Computed properties of Zn2SeTe (P4/mmm)

Zn2SeTe was modelled from Cd2SeTe (P4/mmm; itself made from CdSe by substitution) by replacing Cd by Zn.

How was it computed?
PBE: plane-wave DFT (VASP), gave the structure
SevenNet-0: machine-learned potential, relaxed for itself
r2SCAN: meta-GGA DFT (VASP), at the PBE geometry
PBEsol: plane-wave DFT (GPAW), relaxed for itself

Computing times, on virtual CPUs of a shared server
Method | k-points | One run
PBE (VASP) | 9×9×7 | not given
PBEsol (GPAW) | 9×9×7 | 61 s on 2 CPUs
r2SCAN (VASP) | 9×9×7 | not given
SevenNet-0 | n/a | under 1 s on 1 CPU
One run is the wall time to compute the 4-atom cell from scratch, at fixed geometry with those k-points, plus any analysis of its bands, orbitals and charges, which differs between methods.

A machine-learned potential finds that this structure, once disturbed, distorts and gains at least 325 meV per atom. The density of states is a broadened average over interpolated bands, and can be 20% or more from the value at the Fermi level itself. The Fermi velocity is from interpolated bands, which at times puts it 10 to 20% too low.

Where are the atoms?
The crystal is tetragonal (P4/mmm). Its primitive cell in POSCAR format:
Zn2SeTe
1.0
3.9374 0 0
0 3.9374 0
0 0 5.6207
Se Zn Te
1 2 1
Direct
0 0 0.5
0 0 0
0.5 0.5 0.5
0.5 0.5 0

What is known of its stability?
At 0 K, local-orbital WC in the program SIESTA finds no imaginary vibration at the zone centre, though SevenNet-0 finds it unstable, with imaginary vibration at the zone centre (down to 93i cm⁻¹).

What does the calculation predict?
Formation energy (eV/atom): PBE gives −0.249, SevenNet-0 gives −0.285
Volume per atom (Å³): PBE gives 21.78, SevenNet-0 gives 21.70, PBEsol gives 20.50
Bulk modulus (GPa): PBE gives 61, SevenNet-0 gives 63
Density of states at E_F (states/eV per atom): PBE gives 0.42, r2SCAN gives 0.34, PBEsol gives 0.40
Shear modulus (GPa): PBE gives 28, SevenNet-0 gives 27
Debye temperature from elasticity (K): PBE gives 249, SevenNet-0 gives 243
Highest phonon at Γ (cm⁻¹): SevenNet-0 gives 142
Mean Fermi velocity (10⁵ m/s): PBE gives 5.0, r2SCAN gives 4.8, PBEsol gives 5.4

It has no band gap in PBE, and the states at the Fermi level are mainly Te p and Se p.